Relaxed structures: Hf2Pd3Ag

In Hf2Pd3Ag, a fraction x of the Hf atoms was replaced by Zr. Every composition used one cell of 12 atoms with 4 of these sites, and the atoms and the lattice relaxed.

Hf2Pd3Ag (P4mm), relaxed in AM05 (VASP):
{"group": "P4mm", "cell": {"a": 3.411, "c": 8.621}, "sites": [["Ag", "1a", 0, 0, 0.8174], ["Hf", "1a", 0, 0, 0.4819], ["Hf", "1b", 0.5, 0.5, 0.9988], ["Pd", "1a", 0, 0, 0.1459], ["Pd", "1b", 0.5, 0.5, 0.3238], ["Pd", "1b", 0.5, 0.5, 0.6491]]}

Hf2Pd3Ag (P4mm), relaxed in OFR2 (VASP):
{"group": "P4mm", "cell": {"a": 3.419, "c": 8.628}, "sites": [["Ag", "1b", 0.5, 0.5, 0.8174], ["Hf", "1a", 0, 0, 0.999], ["Hf", "1b", 0.5, 0.5, 0.4818], ["Pd", "1a", 0, 0, 0.3242], ["Pd", "1a", 0, 0, 0.6493], ["Pd", "1b", 0.5, 0.5, 0.1453]]}

Hf2Pd3Ag (P4mm), relaxed in r2SCAN+SOC (our DFT code):
{"group": "P4mm", "cell": {"a": 3.439, "c": 8.705}, "sites": [["Ag", "1b", 0.5, 0.5, 0.8173], ["Hf", "1a", 0, 0, 0.9996], ["Hf", "1b", 0.5, 0.5, 0.4815], ["Pd", "1a", 0, 0, 0.3244], ["Pd", "1a", 0, 0, 0.649], ["Pd", "1b", 0.5, 0.5, 0.1452]]}

Hf2Pd3Ag (P4mm), relaxed in HSEsol (our DFT code):
{"group": "P4mm", "cell": {"a": 3.417, "c": 8.631}, "sites": [["Ag", "1b", 0.5, 0.5, 0.8171], ["Hf", "1a", 0, 0, 0.9998], ["Hf", "1b", 0.5, 0.5, 0.4815], ["Pd", "1a", 0, 0, 0.3241], ["Pd", "1a", 0, 0, 0.6491], ["Pd", "1b", 0.5, 0.5, 0.1454]]}

Hf2Pd3Ag (P4mm), relaxed in rev-vdW-DF2 (CP2K):
{"group": "P4mm", "cell": {"a": 3.451, "c": 8.71}, "sites": [["Ag", "1a", 0, 0, 0.8175], ["Hf", "1a", 0, 0, 0.4815], ["Hf", "1b", 0.5, 0.5, 0.9998], ["Pd", "1a", 0, 0, 0.1449], ["Pd", "1b", 0.5, 0.5, 0.3245], ["Pd", "1b", 0.5, 0.5, 0.6486]]}

Hf3ZrPd6Ag2 (I4mm), relaxed in PBEsol (our DFT code):
{"group": "I4mm", "cell": {"a": 4.848, "c": 17.268}, "sites": [["Ag", "4b", 0, 0.5, 0.4082], ["Hf", "2a", 0, 0, 0.4995], ["Hf", "4b", 0, 0.5, 0.2409], ["Pd", "2a", 0, 0, 0.1625], ["Pd", "2a", 0, 0, 0.3251], ["Pd", "2a", 0, 0, 0.6616], ["Pd", "2a", 0, 0, 0.8241], ["Pd", "4b", 0, 0.5, 0.0734], ["Zr", "2a", 0, 0, 0.999]]}

Hf3ZrPd6Ag2 (I4mm), relaxed in HSEsol (our DFT code):
{"group": "I4mm", "cell": {"a": 4.839, "c": 17.274}, "sites": [["Ag", "4b", 0, 0.5, 0.4082], ["Hf", "2a", 0, 0, 0.5], ["Hf", "4b", 0, 0.5, 0.2408], ["Pd", "2a", 0, 0, 0.1625], ["Pd", "2a", 0, 0, 0.3249], ["Pd", "2a", 0, 0, 0.6618], ["Pd", "2a", 0, 0, 0.824], ["Pd", "4b", 0, 0.5, 0.073], ["Zr", "2a", 0, 0, 0.9996]]}

HfZrPd3Ag (Imm2), relaxed in PBEsol (our DFT code):
{"group": "Imm2", "cell": {"a": 4.859, "b": 4.859, "c": 17.256}, "sites": [["Ag", "2b", 0, 0.5, 0.0913], ["Ag", "2b", 0, 0.5, 0.592], ["Hf", "2a", 0, 0, 0.5006], ["Hf", "2b", 0, 0.5, 0.7592], ["Pd", "2a", 0, 0, 0.1755], ["Pd", "2a", 0, 0, 0.3387], ["Pd", "2a", 0, 0, 0.6745], ["Pd", "2a", 0, 0, 0.8378], ["Pd", "2b", 0, 0.5, 0.4272], ["Pd", "2b", 0, 0.5, 0.9264], ["Zr", "2a", 0, 0, 0.001], ["Zr", "2b", 0, 0.5, 0.259]]}

HfZrPd3Ag (Imm2), relaxed in AM05 (VASP):
{"group": "Imm2", "cell": {"a": 4.848, "b": 4.848, "c": 17.258}, "sites": [["Ag", "2b", 0, 0.5, 0.0912], ["Ag", "2b", 0, 0.5, 0.5921], ["Hf", "2a", 0, 0, 0.5004], ["Hf", "2b", 0, 0.5, 0.7592], ["Pd", "2a", 0, 0, 0.1757], ["Pd", "2a", 0, 0, 0.3388], ["Pd", "2a", 0, 0, 0.6746], ["Pd", "2a", 0, 0, 0.8377], ["Pd", "2b", 0, 0.5, 0.4272], ["Pd", "2b", 0, 0.5, 0.9263], ["Zr", "2a", 0, 0, 0.0011], ["Zr", "2b", 0, 0.5, 0.2589]]}

HfZrPd3Ag (Imm2), relaxed in OFR2 (VASP):
{"group": "Imm2", "cell": {"a": 4.863, "b": 4.864, "c": 17.269}, "sites": [["Ag", "2b", 0, 0.5, 0.0912], ["Ag", "2b", 0, 0.5, 0.5922], ["Hf", "2a", 0, 0, 0.5003], ["Hf", "2b", 0, 0.5, 0.7593], ["Pd", "2a", 0, 0, 0.1756], ["Pd", "2a", 0, 0, 0.3387], ["Pd", "2a", 0, 0, 0.6743], ["Pd", "2a", 0, 0, 0.8375], ["Pd", "2b", 0, 0.5, 0.4276], ["Pd", "2b", 0, 0.5, 0.9265], ["Zr", "2a", 0, 0, 0.001], ["Zr", "2b", 0, 0.5, 0.2589]]}

HfZrPd3Ag (Imm2), relaxed in r2SCAN+SOC (our DFT code):
{"group": "Imm2", "cell": {"a": 4.891, "b": 4.891, "c": 17.417}, "sites": [["Ag", "2b", 0, 0.5, 0.0912], ["Ag", "2b", 0, 0.5, 0.5922], ["Hf", "2a", 0, 0, 0.5], ["Hf", "2b", 0, 0.5, 0.7594], ["Pd", "2a", 0, 0, 0.1759], ["Pd", "2a", 0, 0, 0.3385], ["Pd", "2a", 0, 0, 0.6745], ["Pd", "2a", 0, 0, 0.8374], ["Pd", "2b", 0, 0.5, 0.4276], ["Pd", "2b", 0, 0.5, 0.9266], ["Zr", "2a", 0, 0, 0.0006], ["Zr", "2b", 0, 0.5, 0.2591]]}

HfZrPd3Ag (Imm2), relaxed in HSE06 (our DFT code):
{"group": "Imm2", "cell": {"a": 4.894, "b": 4.895, "c": 17.445}, "sites": [["Ag", "2b", 0, 0.5, 0.0913], ["Ag", "2b", 0, 0.5, 0.5919], ["Hf", "2a", 0, 0, 0.4996], ["Hf", "2b", 0, 0.5, 0.7594], ["Pd", "2a", 0, 0, 0.176], ["Pd", "2a", 0, 0, 0.3382], ["Pd", "2a", 0, 0, 0.6752], ["Pd", "2a", 0, 0, 0.8375], ["Pd", "2b", 0, 0.5, 0.4276], ["Pd", "2b", 0, 0.5, 0.9271], ["Zr", "2a", 0, 0, 0], ["Zr", "2b", 0, 0.5, 0.2592]]}

HfZrPd3Ag (Imm2), relaxed in HSEsol (our DFT code):
{"group": "Imm2", "cell": {"a": 4.85, "b": 4.85, "c": 17.254}, "sites": [["Ag", "2b", 0, 0.5, 0.0914], ["Ag", "2b", 0, 0.5, 0.5921], ["Hf", "2a", 0, 0, 0.5001], ["Hf", "2b", 0, 0.5, 0.7593], ["Pd", "2a", 0, 0, 0.1756], ["Pd", "2a", 0, 0, 0.3385], ["Pd", "2a", 0, 0, 0.6747], ["Pd", "2a", 0, 0, 0.8377], ["Pd", "2b", 0, 0.5, 0.4274], ["Pd", "2b", 0, 0.5, 0.9268], ["Zr", "2a", 0, 0, 0.0005], ["Zr", "2b", 0, 0.5, 0.2591]]}

HfZrPd3Ag (Imm2), relaxed in rev-vdW-DF2 (CP2K):
{"group": "Imm2", "cell": {"a": 4.91, "b": 4.91, "c": 17.429}, "sites": [["Ag", "2b", 0, 0.5, 0.0911], ["Ag", "2b", 0, 0.5, 0.592], ["Hf", "2a", 0, 0, 0.4999], ["Hf", "2b", 0, 0.5, 0.7594], ["Pd", "2a", 0, 0, 0.176], ["Pd", "2a", 0, 0, 0.3385], ["Pd", "2a", 0, 0, 0.6746], ["Pd", "2a", 0, 0, 0.8374], ["Pd", "2b", 0, 0.5, 0.4276], ["Pd", "2b", 0, 0.5, 0.9267], ["Zr", "2a", 0, 0, 0.0008], ["Zr", "2b", 0, 0.5, 0.2591]]}

HfZr3Pd6Ag2 (I4mm), relaxed in PBEsol (our DFT code):
{"group": "I4mm", "cell": {"a": 4.867, "c": 17.274}, "sites": [["Ag", "2a", 0, 0, 0.4083], ["Ag", "2a", 0, 0, 0.9075], ["Hf", "2a", 0, 0, 0.7408], ["Pd", "2a", 0, 0, 0.0732], ["Pd", "2a", 0, 0, 0.574], ["Pd", "4b", 0, 0.5, 0.162], ["Pd", "4b", 0, 0.5, 0.3248], ["Zr", "2a", 0, 0, 0.241], ["Zr", "4b", 0, 0.5, 0.4992]]}

HfZr3Pd6Ag2 (I4mm), relaxed in HSEsol (our DFT code):
{"group": "I4mm", "cell": {"a": 4.857, "c": 17.266}, "sites": [["Ag", "2a", 0, 0, 0.4082], ["Ag", "2a", 0, 0, 0.9076], ["Hf", "2a", 0, 0, 0.7407], ["Pd", "2a", 0, 0, 0.0729], ["Pd", "2a", 0, 0, 0.5736], ["Pd", "4b", 0, 0.5, 0.1621], ["Pd", "4b", 0, 0.5, 0.3247], ["Zr", "2a", 0, 0, 0.2409], ["Zr", "4b", 0, 0.5, 0.4997]]}

Zr2Pd3Ag (P4mm), relaxed in AM05 (VASP):
{"group": "P4mm", "cell": {"a": 3.445, "c": 8.638}, "sites": [["Ag", "1a", 0, 0, 0.8161], ["Pd", "1a", 0, 0, 0.147], ["Pd", "1b", 0.5, 0.5, 0.3233], ["Pd", "1b", 0.5, 0.5, 0.6502], ["Zr", "1a", 0, 0, 0.4819], ["Zr", "1b", 0.5, 0.5, 0.9983]]}

Zr2Pd3Ag (P4mm), relaxed in r2SCAN+SOC (our DFT code):
{"group": "P4mm", "cell": {"a": 3.479, "c": 8.708}, "sites": [["Ag", "1b", 0.5, 0.5, 0.8159], ["Pd", "1a", 0, 0, 0.3239], ["Pd", "1a", 0, 0, 0.6502], ["Pd", "1b", 0.5, 0.5, 0.1462], ["Zr", "1a", 0, 0, 0.9994], ["Zr", "1b", 0.5, 0.5, 0.4814]]}

Zr2Pd3Ag (P4mm), relaxed in HSE06 (our DFT code):
{"group": "P4mm", "cell": {"a": 3.474, "c": 8.718}, "sites": [["Ag", "1b", 0.5, 0.5, 0.8163], ["Pd", "1a", 0, 0, 0.3242], ["Pd", "1a", 0, 0, 0.6492], ["Pd", "1b", 0.5, 0.5, 0.1456], ["Zr", "1a", 0, 0, 0.0003], ["Zr", "1b", 0.5, 0.5, 0.4814]]}

Zr2Pd3Ag (P4mm), relaxed in HSEsol (our DFT code):
{"group": "P4mm", "cell": {"a": 3.443, "c": 8.625}, "sites": [["Ag", "1b", 0.5, 0.5, 0.816], ["Pd", "1a", 0, 0, 0.3238], ["Pd", "1a", 0, 0, 0.6501], ["Pd", "1b", 0.5, 0.5, 0.1461], ["Zr", "1a", 0, 0, 0.9993], ["Zr", "1b", 0.5, 0.5, 0.4816]]}
